Relaxed structures: Ta2O5

Hydrostatic pressure was applied to Ta2O5. The atoms and the lattice relaxed at each pressure.

Ta2O5 (Pmmn), relaxed in HSE06 (VASP):
{"group": "Pmmn", "origin": 2, "cell": {"a": 3.836, "b": 12.995, "c": 3.868}, "sites": [["O", "2a", 0.25, 0.25, 0.0054], ["O", "4e", 0.25, 0.1015, 0.5087], ["O", "4e", 0.25, 0.5646, 0.9973], ["Ta", "4e", 0.25, 0.1041, 0.0282]]}

Ta2O5 (Pmmn), relaxed in BEEF-vdW (VASP):
{"group": "Pmmn", "origin": 2, "cell": {"a": 3.866, "b": 13.143, "c": 3.929}, "sites": [["O", "2a", 0.25, 0.25, 0.0077], ["O", "4e", 0.25, 0.102, 0.5105], ["O", "4e", 0.25, 0.5651, 0.9968], ["Ta", "4e", 0.25, 0.1045, 0.0387]]}

Ta2O5 (Pmmn), at 5 GPa, relaxed in HSE06 (VASP):
{"group": "Pmmn", "origin": 2, "cell": {"a": 3.808, "b": 12.931, "c": 3.831}, "sites": [["O", "2a", 0.25, 0.25, 0.9989], ["O", "4e", 0.25, 0.1011, 0.498], ["O", "4e", 0.25, 0.5646, 0.0005], ["Ta", "4e", 0.25, 0.1042, 0.9949]]}

Ta2O5 (Pmmn), at 5 GPa, relaxed in PBEsol (VASP):
{"group": "Pmmn", "origin": 2, "cell": {"a": 3.816, "b": 12.921, "c": 3.843}, "sites": [["O", "2a", 0.25, 0.25, 0.0006], ["O", "4e", 0.25, 0.0996, 0.5011], ["O", "4e", 0.25, 0.5651, 0.9998], ["Ta", "4e", 0.25, 0.1037, 0.0024]]}

Ta2O5 (Pmmn), at 5 GPa, relaxed in r2SCAN (VASP):
{"group": "Pmmn", "origin": 2, "cell": {"a": 3.817, "b": 12.961, "c": 3.843}, "sites": [["O", "2a", 0.25, 0.25, 0.9994], ["O", "4e", 0.25, 0.1, 0.499], ["O", "4e", 0.25, 0.565, 0.0003], ["Ta", "4e", 0.25, 0.1042, 0.9978]]}

Ta2O5 (Pmmn), at 5 GPa, relaxed in BEEF-vdW (VASP):
{"group": "Pmmn", "origin": 2, "cell": {"a": 3.836, "b": 13.052, "c": 3.888}, "sites": [["O", "2a", 0.25, 0.25, 0.9934], ["O", "4e", 0.25, 0.1014, 0.489], ["O", "4e", 0.25, 0.5653, 0.0026], ["Ta", "4e", 0.25, 0.1045, 0.969]]}

Ta2O5 (Pmmn), at 10 GPa, relaxed in HSE06 (VASP):
{"group": "Pmmn", "origin": 2, "cell": {"a": 3.783, "b": 12.845, "c": 3.812}, "sites": [["O", "2a", 0.25, 0.25, 0.9995], ["O", "4e", 0.25, 0.1006, 0.499], ["O", "4e", 0.25, 0.5648, 0.0002], ["Ta", "4e", 0.25, 0.1041, 0.9979]]}

Ta2O5 (Pmmn), at 10 GPa, relaxed in r2SCAN (VASP):
{"group": "Pmmn", "origin": 2, "cell": {"a": 3.792, "b": 12.87, "c": 3.823}, "sites": [["O", "2a", 0.25, 0.25, 0.9994], ["O", "4e", 0.25, 0.0993, 0.4988], ["O", "4e", 0.25, 0.5652, 0.0003], ["Ta", "4e", 0.25, 0.104, 0.9976]]}

Ta2O5 (Pmmn), at 10 GPa, relaxed in BEEF-vdW (VASP):
{"group": "Pmmn", "origin": 2, "cell": {"a": 3.809, "b": 12.963, "c": 3.857}, "sites": [["O", "2a", 0.25, 0.25, 0.9945], ["O", "4e", 0.25, 0.1007, 0.4897], ["O", "4e", 0.25, 0.5654, 0.002], ["Ta", "4e", 0.25, 0.1044, 0.9754]]}

Ta2O5 (Pmmn), at 20 GPa, relaxed in HSE06 (VASP):
{"group": "Pmmn", "origin": 2, "cell": {"a": 3.739, "b": 12.69, "c": 3.776}, "sites": [["O", "2a", 0.25, 0.25, 0.0008], ["O", "4e", 0.25, 0.0992, 0.5019], ["O", "4e", 0.25, 0.5651, 0.9996], ["Ta", "4e", 0.25, 0.1039, 0.0036]]}

Ta2O5 (Pmmn), at 20 GPa, relaxed in PBEsol (VASP):
{"group": "Pmmn", "origin": 2, "cell": {"a": 3.75, "b": 12.657, "c": 3.781}, "sites": [["O", "2a", 0.25, 0.25, 0.0001], ["O", "4e", 0.25, 0.0957, 0.5004], ["O", "4e", 0.25, 0.5662, 0], ["Ta", "4e", 0.25, 0.1033, 0.0007]]}

Ta2O5 (Pmmn), at 20 GPa, relaxed in r2SCAN (VASP):
{"group": "Pmmn", "origin": 2, "cell": {"a": 3.75, "b": 12.706, "c": 3.785}, "sites": [["O", "2a", 0.25, 0.25, 0.0003], ["O", "4e", 0.25, 0.0972, 0.5006], ["O", "4e", 0.25, 0.5658, 0.9999], ["Ta", "4e", 0.25, 0.1038, 0.0011]]}

Ta2O5 (Pmmn), at 20 GPa, relaxed in BEEF-vdW (VASP):
{"group": "Pmmn", "origin": 2, "cell": {"a": 3.765, "b": 12.8, "c": 3.809}, "sites": [["O", "2a", 0.25, 0.25, 0.0022], ["O", "4e", 0.25, 0.099, 0.5052], ["O", "4e", 0.25, 0.5658, 0.9994], ["Ta", "4e", 0.25, 0.1042, 0.0099]]}
